Relaxed structures: ZrTa2N

Superlattices of ZrTa2N and ZrNb2N were built with (100) interfaces. Each has n planes of Ta and then n of Nb, and n was varied. Indices refer to the conventional cell of the ordered crystal (P4/nmm). Each stands free: its atoms and lattice relaxed, so the two kinds of layer share one in-plane lattice. The two pure crystals are given unstrained, in the same structure.

ZrTa2N (P4/nmm), relaxed in r2SCAN (VASP):
{"group": "P4/nmm", "origin": 2, "cell": {"a": 3.325, "c": 11.161}, "sites": [["N", "2c", 0.25, 0.25, 0.0999], ["Ta", "2c", 0.25, 0.25, 0.2879], ["Ta", "2c", 0.25, 0.25, 0.5738], ["Zr", "2c", 0.25, 0.25, 0.9006]]}

ZrTa2N (P4/nmm), relaxed in LAK (VASP):
{"group": "P4/nmm", "origin": 2, "cell": {"a": 3.369, "c": 11.271}, "sites": [["N", "2c", 0.25, 0.25, 0.0998], ["Ta", "2c", 0.25, 0.25, 0.2867], ["Ta", "2c", 0.25, 0.25, 0.5742], ["Zr", "2c", 0.25, 0.25, 0.9006]]}

ZrTaNbN (P4mm), 1 + 1 superlattice, relaxed in PBEsol (VASP):
{"group": "P4mm", "cell": {"a": 3.284, "c": 11.153}, "sites": [["N", "1a", 0, 0, 0.9009], ["N", "1b", 0.5, 0.5, 0.1], ["Nb", "1a", 0, 0, 0.4255], ["Nb", "1a", 0, 0, 0.7129], ["Ta", "1b", 0.5, 0.5, 0.2876], ["Ta", "1b", 0.5, 0.5, 0.5722], ["Zr", "1a", 0, 0, 0.0986], ["Zr", "1b", 0.5, 0.5, 0.9023]]}

ZrTaNbN (P4mm), 1 + 1 superlattice, relaxed in LAK (VASP):
{"group": "P4mm", "cell": {"a": 3.365, "c": 11.305}, "sites": [["N", "1a", 0, 0, 0.9027], ["N", "1b", 0.5, 0.5, 0.0997], ["Nb", "1a", 0, 0, 0.4236], ["Nb", "1a", 0, 0, 0.7136], ["Ta", "1b", 0.5, 0.5, 0.2874], ["Ta", "1b", 0.5, 0.5, 0.572], ["Zr", "1a", 0, 0, 0.1], ["Zr", "1b", 0.5, 0.5, 0.901]]}

ZrTaNbN (P21/m), 2 + 2 superlattice, relaxed in PBEsol (VASP):
{"group": "P2_1/m", "cell": {"a": 6.566, "b": 3.287, "c": 11.142, "beta": 90.18}, "sites": [["N", "2e", 0.1247, 0.75, 0.8996], ["N", "2e", 0.3755, 0.25, 0.0987], ["Nb", "2e", 0.376, 0.25, 0.2873], ["Nb", "2e", 0.3768, 0.25, 0.5757], ["Ta", "2e", 0.1238, 0.75, 0.7122], ["Ta", "2e", 0.1276, 0.75, 0.4285], ["Zr", "2e", 0.1261, 0.75, 0.0979], ["Zr", "2e", 0.3752, 0.25, 0.902]]}

ZrNb2N (P4/nmm), relaxed in r2SCAN (VASP):
{"group": "P4/nmm", "origin": 2, "cell": {"a": 3.314, "c": 11.202}, "sites": [["N", "2c", 0.25, 0.25, 0.0977], ["Nb", "2c", 0.25, 0.25, 0.2881], ["Nb", "2c", 0.25, 0.25, 0.5743], ["Zr", "2c", 0.25, 0.25, 0.9]]}

ZrNb2N (P4/nmm), relaxed in LAK (VASP):
{"group": "P4/nmm", "origin": 2, "cell": {"a": 3.36, "c": 11.333}, "sites": [["N", "2c", 0.25, 0.25, 0.097], ["Nb", "2c", 0.25, 0.25, 0.287], ["Nb", "2c", 0.25, 0.25, 0.5746], ["Zr", "2c", 0.25, 0.25, 0.9003]]}
